Relaxed structures: Ag3CrO4Cl

In Ag3CrO4Cl, a fraction x of the Cl atoms was replaced by Br. Every composition used one cell of 18 atoms with 2 of these sites, and the atoms and the lattice relaxed.

Ag3CrO4Cl (P4/nmm), relaxed in LDA (VASP):
{"group": "P4/nmm", "origin": 2, "cell": {"a": 7.151, "c": 5.117}, "sites": [["Ag", "2c", 0.25, 0.25, 0.883], ["Ag", "4e", 0, 0, 0.5], ["Cl", "2c", 0.25, 0.25, 0.3584], ["Cr", "2a", 0.25, 0.75, 0], ["O", "8i", 0.0643, 0.75, 0.196]]}
